Relaxed structures: Ba2Hf2N3F3

In Ba2Hf2N3F3, every F atom was replaced by H or Cl. Each began in the structure of Ba2Hf2N3F3, and the atoms and the lattice relaxed within its symmetry.

Ba2Hf2N3F3 (P-4m2), relaxed in PBE (VASP):
{"group": "P-4m2", "cell": {"a": 4.243, "c": 8.801}, "sites": [["Ba", "1b", 0.5, 0.5, 0], ["Ba", "1c", 0.5, 0.5, 0.5], ["F", "1a", 0, 0, 0], ["F", "2g", 0, 0.5, 0.7673], ["Hf", "2e", 0, 0, 0.2701], ["N", "1d", 0, 0, 0.5], ["N", "2g", 0, 0.5, 0.2358]]}

Ba2Hf2N3H3 (P-4m2), held on the lattice of Ba2Hf2N3F3, relaxed in PBE (VASP):
{"group": "P-4m2", "cell": {"a": 4.243, "c": 8.801}, "sites": [["Ba", "1b", 0.5, 0.5, 0], ["Ba", "1c", 0.5, 0.5, 0.5], ["H", "1a", 0, 0, 0], ["H", "2g", 0, 0.5, 0.7594], ["Hf", "2e", 0, 0, 0.2684], ["N", "1d", 0, 0, 0.5], ["N", "2g", 0, 0.5, 0.2356]]}
